Relaxed structures: CdHgSSe

In CdHgSSe, one Cd atom in 7 was replaced by Zn, Au or Bi. All runs used one cell of 28 atoms, in which the atoms and the lattice relaxed.

Zn substituting for Cd in CdHgSSe (R3m), 1 in 7, relaxed in PBEsol (VASP):
{"group": "R3", "cell": {"a": 11.152, "c": 20.603}, "sites": [["Cd", "9b", 0.0512, 0.8093, 0.6631], ["Cd", "9b", 0.1419, 0.4253, 0.9974], ["Hg", "3a", 0, 0, 0.5036], ["Hg", "9b", 0.0471, 0.8116, 0.1678], ["Hg", "9b", 0.1455, 0.4311, 0.5054], ["S", "3a", 0, 0, 0.8831], ["S", "9b", 0.0453, 0.807, 0.5407], ["S", "9b", 0.1424, 0.428, 0.875], ["Se", "3a", 0, 0, 0.3746], ["Se", "9b", 0.0444, 0.8209, 0.0387], ["Se", "9b", 0.146, 0.4289, 0.3762], ["Zn", "3a", 0, 0, 0.9961]]}

Au substituting for Cd in CdHgSSe (R3m), 1 in 7, spin-polarized, relaxed in PBEsol (VASP):
{"group": "R3", "cell": {"a": 11.15, "c": 20.761}, "sites": [["Au", "3a", 0, 0, 0.0111], ["Cd", "9b", 0.0526, 0.2411, 0.6692], ["Cd", "9b", 0.1414, 0.7168, 0.0028], ["Hg", "3a", 0, 0, 0.495], ["Hg", "9b", 0.0454, 0.2376, 0.1637], ["Hg", "9b", 0.1422, 0.7148, 0.4978], ["S", "3a", 0, 0, 0.1252], ["S", "9b", 0.0479, 0.2376, 0.7907], ["S", "9b", 0.1427, 0.7152, 0.1243], ["Se", "3a", 0, 0, 0.6234], ["Se", "9b", 0.0498, 0.2397, 0.2917], ["Se", "9b", 0.1513, 0.7114, 0.625]]}

Bi substituting for Cd in CdHgSSe (R3m), 1 in 7, relaxed in PBEsol (VASP):
{"group": "R3", "cell": {"a": 11.322, "c": 20.887}, "sites": [["Bi", "3a", 0, 0, 0.9932], ["Cd", "9b", 0.0473, 0.8124, 0.6624], ["Cd", "9b", 0.1435, 0.4315, 0.9956], ["Hg", "3a", 0, 0, 0.5039], ["Hg", "9b", 0.0468, 0.809, 0.1782], ["Hg", "9b", 0.1402, 0.4217, 0.5015], ["S", "3a", 0, 0, 0.8619], ["S", "9b", 0.0473, 0.8103, 0.5412], ["S", "9b", 0.1409, 0.4265, 0.8743], ["Se", "3a", 0, 0, 0.3746], ["Se", "9b", 0.0496, 0.8006, 0.0457], ["Se", "9b", 0.1418, 0.4274, 0.3733]]}
